Relaxed structures: Hf3Zr14WP18

A second W atom was put on Zr sites at different distances from the first, in W-doped HfZr5P6. All runs used one cell of 36 atoms, in which the atoms and the lattice relaxed.

Hf3Zr14WP18 (C2), relaxed in r2SCAN:
{"group": "C2", "cell": {"a": 12.352, "b": 11.178, "c": 10.517, "beta": 115.21}, "sites": [["Hf", "2b", 0, 0.3348, 0.5], ["Hf", "4c", 0.17, 0.8377, 0.8333], ["P", "4c", 0.0003, 0.3337, 0.2517], ["P", "4c", 0.0013, 0.0002, 0.7508], ["P", "4c", 0.0033, 0.6716, 0.7638], ["P", "4c", 0.155, 0.8242, 0.0753], ["P", "4c", 0.1652, 0.499, 0.5827], ["P", "4c", 0.1657, 0.1691, 0.583], ["P", "4c", 0.167, 0.1702, 0.0836], ["P", "4c", 0.167, 0.8336, 0.5847], ["P", "4c", 0.1693, 0.5005, 0.0842], ["W", "2a", 0, 0.6302, 0], ["Zr", "2a", 0, 0.0037, 0], ["Zr", "2a", 0, 0.3424, 0], ["Zr", "2b", 0, 0.6638, 0.5], ["Zr", "2b", 0, 0.9998, 0.5], ["Zr", "4c", 0.1639, 0.5024, 0.8352], ["Zr", "4c", 0.165, 0.5035, 0.3287], ["Zr", "4c", 0.1667, 0.1665, 0.8335], ["Zr", "4c", 0.167, 0.8359, 0.3346], ["Zr", "4c", 0.1678, 0.1645, 0.3339]]}

Hf3Zr14WP18 (C2), relaxed in PBEsol:
{"group": "C2", "cell": {"a": 12.213, "b": 11.062, "c": 10.418, "beta": 115.26}, "sites": [["Hf", "2b", 0, 0.3346, 0.5], ["Hf", "4c", 0.1704, 0.8379, 0.8328], ["P", "4c", 0.0001, 0.3333, 0.7488], ["P", "4c", 0.0013, 0.0005, 0.7508], ["P", "4c", 0.004, 0.6712, 0.7627], ["P", "4c", 0.1517, 0.8231, 0.0736], ["P", "4c", 0.1654, 0.4992, 0.5828], ["P", "4c", 0.1662, 0.1687, 0.5833], ["P", "4c", 0.167, 0.834, 0.584], ["P", "4c", 0.1678, 0.1702, 0.0838], ["P", "4c", 0.1684, 0.5003, 0.0839], ["W", "2a", 0, 0.6348, 0], ["Zr", "2a", 0, 0.0066, 0], ["Zr", "2a", 0, 0.3394, 0], ["Zr", "2b", 0, 0.0007, 0.5], ["Zr", "2b", 0, 0.6642, 0.5], ["Zr", "4c", 0.1645, 0.5028, 0.3298], ["Zr", "4c", 0.1655, 0.5008, 0.8347], ["Zr", "4c", 0.1674, 0.1672, 0.8341], ["Zr", "4c", 0.1675, 0.8356, 0.3347], ["Zr", "4c", 0.1677, 0.165, 0.3335]]}

Hf3Zr13W2P18 (C2), close pair, relaxed in r2SCAN:
{"group": "C2", "cell": {"a": 12.327, "b": 11.134, "c": 10.467, "beta": 114.98}, "sites": [["Hf", "2a", 0, 0.6689, 0], ["Hf", "4c", 0.1652, 0.1679, 0.3318], ["P", "4c", 0.0007, 0.6654, 0.2602], ["P", "4c", 0.0011, 0.3322, 0.2508], ["P", "4c", 0.0024, 0.0027, 0.2636], ["P", "4c", 0.1551, 0.1556, 0.5759], ["P", "4c", 0.1572, 0.5131, 0.5788], ["P", "4c", 0.165, 0.8319, 0.0838], ["P", "4c", 0.1656, 0.5025, 0.0828], ["P", "4c", 0.1672, 0.1658, 0.0855], ["P", "4c", 0.1711, 0.8318, 0.5854], ["W", "2b", 0, 0.7038, 0.5], ["W", "2b", 0, 0.9605, 0.5], ["Zr", "2a", 0, 0.3338, 0], ["Zr", "2a", 0, 0.997, 0], ["Zr", "2b", 0, 0.3355, 0.5], ["Zr", "4c", 0.163, 0.8331, 0.3363], ["Zr", "4c", 0.1647, 0.8348, 0.8282], ["Zr", "4c", 0.1654, 0.4983, 0.3312], ["Zr", "4c", 0.1668, 0.4958, 0.8351], ["Zr", "4c", 0.1669, 0.1694, 0.8348]]}

Hf3Zr13W2P18 (C2), close pair, relaxed in PBEsol:
{"group": "C2", "cell": {"a": 12.182, "b": 11.03, "c": 10.365, "beta": 115.02}, "sites": [["Hf", "2a", 0, 0.6684, 0], ["Hf", "4c", 0.1661, 0.1683, 0.3318], ["P", "4c", 0.0011, 0.3325, 0.2507], ["P", "4c", 0.0016, 0.6655, 0.2602], ["P", "4c", 0.0032, 0.0024, 0.2632], ["P", "4c", 0.1519, 0.1535, 0.5745], ["P", "4c", 0.155, 0.5146, 0.5777], ["P", "4c", 0.1649, 0.8321, 0.0834], ["P", "4c", 0.166, 0.5021, 0.0829], ["P", "4c", 0.1675, 0.166, 0.0851], ["P", "4c", 0.1715, 0.8318, 0.5854], ["W", "2b", 0, 0.7015, 0.5], ["W", "2b", 0, 0.9623, 0.5], ["Zr", "2a", 0, 0.3336, 0], ["Zr", "2a", 0, 0.9979, 0], ["Zr", "2b", 0, 0.3358, 0.5], ["Zr", "4c", 0.1648, 0.8347, 0.8291], ["Zr", "4c", 0.1667, 0.4982, 0.3318], ["Zr", "4c", 0.1667, 0.8332, 0.3368], ["Zr", "4c", 0.1673, 0.1695, 0.8349], ["Zr", "4c", 0.1674, 0.4958, 0.8352]]}

Hf3Zr13W2P18 (P1), middle pair, relaxed in r2SCAN:
36
Lattice="-1.0542 -5.5662 -6.0595 -1.0951 5.562 -6.0484 8.5794 -0.0373 -6.0271" pbc="T T T"
P 3.172 -1.731 -13.657
P 3.135 1.648 -13.659
P 6.417 -0.027 -13.573
P 6.433 3.669 -13.594
Hf -2.101 -0.014 -12.11
Zr 1.083 -1.94 -12.001
Hf 4.315 -0.04 -12.018
Zr 1.092 1.885 -12
Zr 4.265 3.699 -12.047
P 5.355 -1.891 -10.58
P 2.169 -0.038 -10.555
P -1.09 1.831 -10.572
P 5.355 1.828 -10.582
P 2.152 3.708 -10.571
P 5.369 5.506 -10.59
Zr 6.399 -3.734 -9.091
W -0.165 -3.341 -9.067
Zr 3.195 -1.948 -9.055
Zr -0.003 -0.099 -9.09
Zr 6.447 -0.015 -9.094
Zr 3.236 1.879 -9.063
Zr 6.49 3.634 -9.082
Zr 0.026 3.689 -9.069
P 1.176 -5.453 -7.701
P 4.282 -0.035 -7.572
P 1.076 -1.914 -7.544
P 1.083 1.801 -7.543
P 7.52 1.785 -7.516
Zr -1.063 -1.887 -6.099
Hf 2.176 -0.075 -6.057
Zr -1.05 1.856 -5.997
Zr 5.276 1.787 -5.936
P -0.03 3.747 -4.578
P 0.122 0.095 -4.442
P 3.009 1.722 -4.353
W 4.32 -0.032 -3.417

Hf3Zr13W2P18 (P1), middle pair, relaxed in PBEsol:
36
Lattice="-1.0354 -5.5109 -5.9951 -1.0818 5.4977 -5.9747 8.5 -0.0465 -5.967" pbc="T T T"
P 3.129 -1.698 -13.504
P 3.097 1.594 -13.51
P 6.375 -3.729 -13.407
P 6.367 -0.036 -13.425
P 6.382 3.608 -13.445
Hf -2.04 -0.013 -12.007
Zr 1.077 -1.94 -11.859
Hf 4.292 -0.044 -11.87
Zr 4.225 3.622 -11.946
Zr 1.086 1.848 -11.846
P 5.326 -1.885 -10.467
P -1.078 -1.799 -10.506
P -1.08 1.799 -10.45
P 5.315 1.808 -10.458
P 2.139 3.649 -10.453
P 2.156 -0.051 -10.434
Zr 6.344 -3.711 -8.991
Zr 3.198 -1.93 -8.969
Zr 0.009 -0.081 -8.978
Zr 6.404 -0.03 -9.002
Zr 3.207 1.845 -8.955
Zr 0.027 3.605 -8.959
Zr 6.39 3.613 -8.973
W -0.194 -3.349 -8.94
P 1.192 -5.361 -7.688
P 1.077 -1.913 -7.473
P 4.266 -0.043 -7.504
P 1.082 1.773 -7.449
Zr -1.033 -1.845 -6.002
Hf 2.174 -0.093 -6.023
Zr -1.028 1.824 -5.925
Zr 5.209 1.786 -5.89
P 6.418 -0.053 -4.546
P 0.163 0.098 -4.376
P 2.96 1.676 -4.276
W 4.307 -0.067 -3.354

Hf3Zr13W2P18 (C2), far pair, relaxed in r2SCAN:
{"group": "C2", "cell": {"a": 12.314, "b": 11.157, "c": 10.47, "beta": 115.16}, "sites": [["Hf", "2a", 0, 0.674, 0], ["Hf", "4c", 0.1692, 0.1726, 0.3347], ["P", "4c", 0.0005, 0.6668, 0.752], ["P", "4c", 0.0011, 0.335, 0.2507], ["P", "4c", 0.0015, 0.0081, 0.251], ["P", "4c", 0.1555, 0.1586, 0.5762], ["P", "4c", 0.1567, 0.1589, 0.0804], ["P", "4c", 0.1658, 0.8342, 0.0827], ["P", "4c", 0.1659, 0.5039, 0.0828], ["P", "4c", 0.168, 0.8346, 0.5842], ["P", "4c", 0.1682, 0.5039, 0.5842], ["W", "2a", 0, 0.9664, 0], ["W", "2b", 0, 0.9655, 0.5], ["Zr", "2a", 0, 0.3363, 0], ["Zr", "2b", 0, 0.3374, 0.5], ["Zr", "2b", 0, 0.6752, 0.5], ["Zr", "4c", 0.1626, 0.8377, 0.8308], ["Zr", "4c", 0.1626, 0.8365, 0.3317], ["Zr", "4c", 0.1672, 0.5002, 0.3335], ["Zr", "4c", 0.1672, 0.499, 0.8338], ["Zr", "4c", 0.1693, 0.1727, 0.8349]]}

Hf3Zr13W2P18 (C2), far pair, relaxed in PBEsol:
{"group": "C2", "cell": {"a": 12.154, "b": 11.044, "c": 10.38, "beta": 115.24}, "sites": [["Hf", "2a", 0, 0.6714, 0], ["Hf", "4c", 0.1693, 0.1724, 0.3351], ["P", "4c", 0.0005, 0.6666, 0.7517], ["P", "4c", 0.001, 0.3359, 0.2506], ["P", "4c", 0.0015, 0.0061, 0.251], ["P", "4c", 0.1516, 0.1577, 0.5749], ["P", "4c", 0.1532, 0.158, 0.0787], ["P", "4c", 0.1656, 0.834, 0.0828], ["P", "4c", 0.1671, 0.504, 0.0834], ["P", "4c", 0.1676, 0.8342, 0.5841], ["P", "4c", 0.1694, 0.5041, 0.5847], ["W", "2a", 0, 0.9716, 0], ["W", "2b", 0, 0.9702, 0.5], ["Zr", "2a", 0, 0.3399, 0], ["Zr", "2b", 0, 0.3413, 0.5], ["Zr", "2b", 0, 0.6721, 0.5], ["Zr", "4c", 0.1643, 0.8346, 0.3326], ["Zr", "4c", 0.1644, 0.8358, 0.832], ["Zr", "4c", 0.168, 0.5001, 0.8341], ["Zr", "4c", 0.168, 0.5013, 0.3339], ["Zr", "4c", 0.1693, 0.1721, 0.8353]]}
